Relaxed structures: Y3Cu4Si4

In Y3Cu4Si4, one Cu atom in 12 was replaced by Li, Co or Zn. All runs used one cell of 33 atoms, in which the atoms and the lattice relaxed.

Y3Cu4Si4 (C2/m), relaxed in PBEsol:
{"group": "C2/m", "cell": {"a": 7.659, "b": 13.529, "c": 4.095, "beta": 122.33}, "sites": [["Cu", "8j", 0.1902, 0.169, 0.6897], ["Si", "4g", 0, 0.2162, 0], ["Si", "4i", 0.1858, 0.5, 0.1856], ["Y", "2a", 0, 0, 0], ["Y", "4h", 0, 0.3703, 0.5]]}

Y3Cu4Si4 (C2/m), relaxed in r2SCAN:
{"group": "C2/m", "cell": {"a": 7.723, "b": 13.655, "c": 4.131, "beta": 122.33}, "sites": [["Cu", "8j", 0.1895, 0.1686, 0.689], ["Si", "4g", 0, 0.2159, 0], ["Si", "4i", 0.1841, 0.5, 0.1838], ["Y", "2a", 0, 0, 0], ["Y", "4h", 0, 0.3695, 0.5]]}

Y3Cu4Si4 (C2/m), relaxed in HSE06:
{"group": "C2/m", "cell": {"a": 7.749, "b": 13.711, "c": 4.137, "beta": 122.26}, "sites": [["Cu", "8j", 0.1901, 0.1686, 0.6897], ["Si", "4g", 0, 0.2159, 0], ["Si", "4i", 0.1829, 0.5, 0.1825], ["Y", "2a", 0, 0, 0], ["Y", "4h", 0, 0.3695, 0.5]]}

Li substituting for Cu in Y3Cu4Si4 (C2/m), 1 in 12, relaxed in PBEsol:
33
Lattice="-4.1002 -6.4808 0.0166 2.0496 3.2234 6.7754 -8.2004 6.4808 -0.0157" pbc="T T T"
Si -6.147 -4.441 0.048
Si -6.154 -2.045 0.03
Y -8.21 -0.003 0.007
Y -4.087 -0.001 0.009
Y -0.004 0 0
Si -10.257 2.037 -0.004
Si -6.149 2.024 0.01
Y -8.203 3.24 1.742
Y -4.094 -3.217 1.775
Y -4.106 3.265 1.757
Cu -6.167 5.27 2.235
Cu -6.163 -1.218 2.266
Cu -2.028 -1.231 2.263
Cu -10.251 1.241 2.299
Cu -2.07 1.248 2.347
Cu -6.125 1.25 2.34
Si -4.094 -0.102 2.911
Si -8.2 -0.013 2.932
Si -0.007 -0.012 2.931
Si -6.179 3.3 3.831
Si -2.024 3.294 3.84
Si -2.047 -3.241 3.857
Li -4.106 1.994 4.434
Cu -4.081 -2.042 4.544
Cu -8.193 1.99 4.474
Cu -0.006 1.978 4.466
Cu -4.098 4.429 4.499
Cu -8.218 4.458 4.486
Y -6.15 -0.05 5.024
Y -2.055 -0.033 5.029
Y -6.147 6.442 4.996
Si -4.103 7.66 6.747
Si 0.008 1.18 6.761

Li substituting for Cu in Y3Cu4Si4 (C2/m), 1 in 12, relaxed in r2SCAN:
33
Lattice="-4.135 -6.5382 0.0208 2.0676 3.2474 6.8391 -8.2709 6.5388 -0.021" pbc="T T T"
Si -6.206 -2.078 0.035
Y -8.279 -0.003 0.005
Y -4.124 -0.002 0.01
Y -0.004 0 0.001
Si -10.344 2.066 -0.006
Si -6.203 2.054 0.008
Si -6.201 -4.472 0.051
Y -4.128 -3.245 1.806
Y -8.273 3.271 1.767
Y -4.141 3.296 1.782
Cu -6.22 5.323 2.245
Cu -6.213 -1.224 2.281
Cu -2.047 -1.235 2.276
Cu -10.339 1.248 2.314
Cu -6.178 1.258 2.359
Cu -2.087 1.255 2.367
Si -4.128 -0.103 2.936
Si -8.27 -0.011 2.954
Si -0.007 -0.014 2.955
Si -2.064 -3.271 3.902
Si -6.233 3.329 3.868
Si -2.04 3.321 3.88
Cu -8.261 2.007 4.521
Li -4.141 2.011 4.479
Cu -0.007 1.994 4.513
Cu -8.286 4.487 4.532
Cu -4.134 4.463 4.544
Cu -4.117 -2.072 4.595
Y -6.199 6.495 5.028
Y -6.203 -0.059 5.061
Y -2.072 -0.043 5.066
Si 0.009 1.174 6.825
Si -4.137 7.714 6.807

Li substituting for Cu in Y3Cu4Si4 (C2/m), 1 in 12, relaxed in HSE06:
33
Lattice="-4.1418 -6.5591 0.0163 2.0711 3.2625 6.8659 -8.2861 6.5607 -0.0166" pbc="T T T"
Si -6.212 -4.477 0.04
Si -6.217 -2.086 0.026
Y -8.294 -0.002 0.005
Y -4.131 -0.001 0.009
Y -0.004 0.001 0.001
Si -6.214 2.069 0.008
Y -4.138 -3.258 1.809
Y -8.287 3.281 1.778
Y -4.146 3.304 1.789
Cu -6.221 -1.235 2.293
Cu -2.053 -1.245 2.293
Cu -10.358 1.255 2.321
Cu -6.231 5.331 2.266
Cu -6.191 1.264 2.361
Cu -2.09 1.262 2.365
Si -4.136 -0.086 2.949
Si -8.285 -0.011 2.966
Si -0.007 -0.01 2.966
Si -2.068 -3.278 3.913
Si -6.241 3.33 3.888
Si -2.046 3.322 3.898
Cu -8.278 2.016 4.542
Li -4.149 2.022 4.502
Cu -0.003 2.005 4.535
Cu -8.3 4.513 4.546
Cu -4.126 -2.064 4.6
Cu -4.142 4.478 4.564
Y -6.214 -0.047 5.078
Y -2.075 -0.029 5.083
Y -6.21 6.522 5.052
Si -4.146 7.736 6.841
Si 0.01 1.177 6.855
Si -8.292 5.344 6.859

Co substituting for Cu in Y3Cu4Si4 (C2/m), 1 in 12, spin-polarized, relaxed in PBEsol:
33
Lattice="-4.082 -6.4816 0.0025 2.041 3.2382 6.7436 -8.1623 6.4806 -0.0025" pbc="T T T"
Si -6.136 -4.438 0.021
Y -8.132 0.014 0
Y -0.017 0.01 0.013
Si -10.199 2.033 0.027
Si -6.113 2.063 0.027
Y -4.073 3.297 1.737
Y -4.093 -3.206 1.754
Y -8.16 3.267 1.765
Cu -6.111 -1.211 2.232
Cu -2.045 -1.216 2.256
Cu -10.202 1.246 2.309
Cu -2.076 1.247 2.313
Cu -6.085 1.262 2.32
Cu -6.126 5.261 2.281
Si -8.155 -0.027 2.924
Si -4.085 -0.006 2.939
Si -8.165 6.461 2.931
Si -2.045 -3.215 3.833
Si -2.099 3.187 3.839
Si -6.06 3.193 3.851
Co -4.081 1.929 4.315
Cu -8.178 1.995 4.444
Cu 0.01 1.982 4.444
Cu -4.123 -2.057 4.498
Cu -8.124 4.442 4.502
Cu -4.079 4.453 4.506
Y -6.119 0.014 4.995
Y -2.047 -0.026 4.996
Y -6.117 6.469 5.007
Si -4.07 1.23 6.624
Si -0.006 1.198 6.734
Y -2.054 3.239 6.723
Si -4.085 7.704 6.737

Co substituting for Cu in Y3Cu4Si4 (C2/m), 1 in 12, spin-polarized, relaxed in r2SCAN (doubtful):
33
Lattice="-4.123 -6.5357 0.0042 2.062 3.2632 6.8159 -8.2459 6.5357 -0.0051" pbc="T T T"
Si -6.194 -4.461 0.022
Y -8.233 0.013 0.008
Y -0.014 0.009 0.009
Si -10.304 2.064 0.013
Si -6.18 2.08 0.018
Y -4.129 -3.248 1.786
Y -8.243 3.282 1.789
Y -4.118 3.321 1.769
Cu -6.179 -1.214 2.255
Cu -2.061 -1.226 2.284
Cu -10.307 1.251 2.312
Cu -6.148 1.267 2.333
Cu -2.095 1.257 2.331
Cu -6.194 5.311 2.293
Si -8.241 -0.015 2.948
Si -8.248 6.528 2.948
Si -4.126 -0.022 2.96
Si -2.064 -3.254 3.879
Si -6.144 3.231 3.89
Si -2.099 3.237 3.881
Co -4.115 1.938 4.37
Cu -8.259 2.026 4.513
Cu 0.004 2 4.504
Cu -8.221 4.49 4.533
Cu -4.124 4.486 4.548
Cu -4.142 -2.081 4.558
Y -6.19 0.004 5.037
Y -2.061 -0.021 5.039
Y -6.179 6.527 5.04
Si -4.115 1.221 6.735
Si -0.001 1.195 6.813
Y -2.062 3.269 6.812
Si -4.128 7.746 6.81

Co substituting for Cu in Y3Cu4Si4 (C2/m), 1 in 12, spin-polarized, relaxed in HSE06 (doubtful):
33
Lattice="-4.1344 -6.5607 0.0014 2.0674 3.2788 6.8527 -8.2707 6.5619 -0.0018" pbc="T T T"
Si -6.209 -4.471 0.017
Y -8.266 0.011 0.01
Y -4.131 0.006 0
Y -0.009 0.007 0.006
Si -10.335 2.082 0.009
Si -6.203 2.09 0.015
Si -6.207 4.489 -0.002
Y -4.138 -3.266 1.793
Y -8.27 3.29 1.796
Y -4.133 3.319 1.781
Cu -6.203 -1.232 2.283
Cu -2.063 -1.239 2.3
Cu -10.337 1.257 2.319
Cu -6.179 1.268 2.336
Cu -2.088 1.262 2.335
Cu -6.211 5.324 2.31
Si -8.268 -0.005 2.962
Si -4.136 -0.028 2.965
Si -0.001 -0.002 2.964
Si -2.068 -3.268 3.896
Si -6.177 3.263 3.907
Si -2.092 3.273 3.9
Co -4.129 1.948 4.418
Cu -8.278 2.035 4.541
Cu 0.001 2.016 4.532
Cu -8.254 4.522 4.549
Cu -4.143 -2.065 4.572
Cu -4.139 4.519 4.568
Y -6.213 -0.001 5.066
Y -2.06 -0.016 5.066
Y -6.2 6.559 5.067
Si -4.129 1.215 6.802
Si 0.002 1.198 6.85

Zn substituting for Cu in Y3Cu4Si4 (C2/m), 1 in 12, relaxed in PBEsol:
33
Lattice="-4.1057 -6.4725 0.0064 2.0529 3.2296 6.7761 -8.2172 6.4761 -0.0064" pbc="T T T"
Si -6.156 -4.439 0.005
Y -8.231 -0.001 0.006
Y -4.097 0.004 0.005
Si -6.157 -2.045 0.058
Y -8.221 3.234 1.748
Y -4.118 3.233 1.746
Y -4.093 -3.244 1.764
Cu -6.174 -1.223 2.302
Cu -2.046 -1.231 2.288
Cu -10.268 1.23 2.282
Cu -6.167 1.229 2.287
Cu -2.046 1.229 2.284
Cu -6.163 5.252 2.264
Si -8.221 0.011 2.93
Si -4.104 -0.031 2.918
Si -8.215 6.473 2.922
Si -10.266 3.23 3.843
Si -6.202 3.273 3.831
Si -2.019 3.269 3.834
Cu -4.084 -2.013 4.504
Cu -8.213 2.004 4.492
Zn -4.113 2.027 4.52
Cu -0.003 2 4.49
Cu -8.232 4.466 4.49
Cu -4.112 4.474 4.466
Y -6.169 -0.026 5.022
Y -2.042 -0.018 5.021
Y -6.167 6.468 5.007
Si 0.004 1.196 6.777
Y -10.266 3.23 6.774
Si -8.22 5.268 6.772
Si -4.117 5.253 6.769
Si -4.111 7.66 6.765

Zn substituting for Cu in Y3Cu4Si4 (C2/m), 1 in 12, relaxed in r2SCAN:
33
Lattice="-4.1413 -6.5272 0.0064 2.0706 3.2569 6.8378 -8.2878 6.5305 -0.0064" pbc="T T T"
Si -6.209 -4.466 0.004
Y -8.302 0 0.007
Y -4.131 0.005 0.006
Si -10.361 2.065 -0.002
Si -6.209 -2.07 0.055
Y -4.127 -3.272 1.791
Y -8.292 3.263 1.775
Y -4.154 3.262 1.77
Cu -6.225 -1.231 2.317
Cu -2.066 -1.235 2.302
Cu -10.355 1.236 2.299
Cu -6.221 1.234 2.301
Cu -2.062 1.235 2.298
Cu -6.217 5.3 2.28
Si -4.139 -0.027 2.944
Si -8.285 6.528 2.945
Si -8.292 0.009 2.953
Si -10.354 3.26 3.883
Si -6.253 3.296 3.872
Si -2.038 3.296 3.874
Cu -8.285 2.023 4.538
Cu -0.004 2.021 4.536
Cu -8.299 4.496 4.538
Cu -4.149 4.508 4.512
Cu -4.121 -2.035 4.551
Zn -4.148 2.047 4.562
Y -6.221 6.523 5.043
Y -6.225 -0.028 5.057
Y -2.057 -0.023 5.056
Si 0.005 1.196 6.839
Si -4.153 5.307 6.832
Si -4.146 7.716 6.827
Y -6.213 9.784 6.83

Zn substituting for Cu in Y3Cu4Si4 (C2/m), 1 in 12, relaxed in HSE06:
33
Lattice="-4.1473 -6.5564 0.0068 2.0737 3.271 6.8644 -8.2997 6.5597 -0.0069" pbc="T T T"
Si -6.219 -4.48 0.004
Si -2.069 -2.076 0.002
Y -8.314 0 0.006
Y -4.137 0.005 0.006
Si -10.377 2.08 -0.001
Y -8.296 6.556 -0.008
Si -6.215 -2.085 0.05
Y -4.134 -3.287 1.797
Y -8.304 3.278 1.783
Y -4.159 3.282 1.772
Cu -6.235 -1.238 2.324
Cu -2.07 -1.245 2.313
Cu -10.369 1.246 2.311
Cu -6.228 1.245 2.313
Cu -2.065 1.246 2.31
Cu -6.227 5.319 2.29
Si -8.304 0.006 2.965
Si -4.146 -0.026 2.958
Si -8.297 6.555 2.957
Si -10.369 3.274 3.898
Si -6.26 3.309 3.886
Si -2.043 3.311 3.888
Cu -4.155 4.533 4.528
Cu -4.126 -2.04 4.568
Cu -8.298 2.026 4.553
Cu -0.006 2.025 4.552
Zn -4.153 2.051 4.57
Cu -8.308 4.519 4.557
Y -6.235 -0.031 5.078
Y -2.058 -0.027 5.077
Y -6.23 6.552 5.064
Si -4.16 5.337 6.859
Si -4.152 7.744 6.853
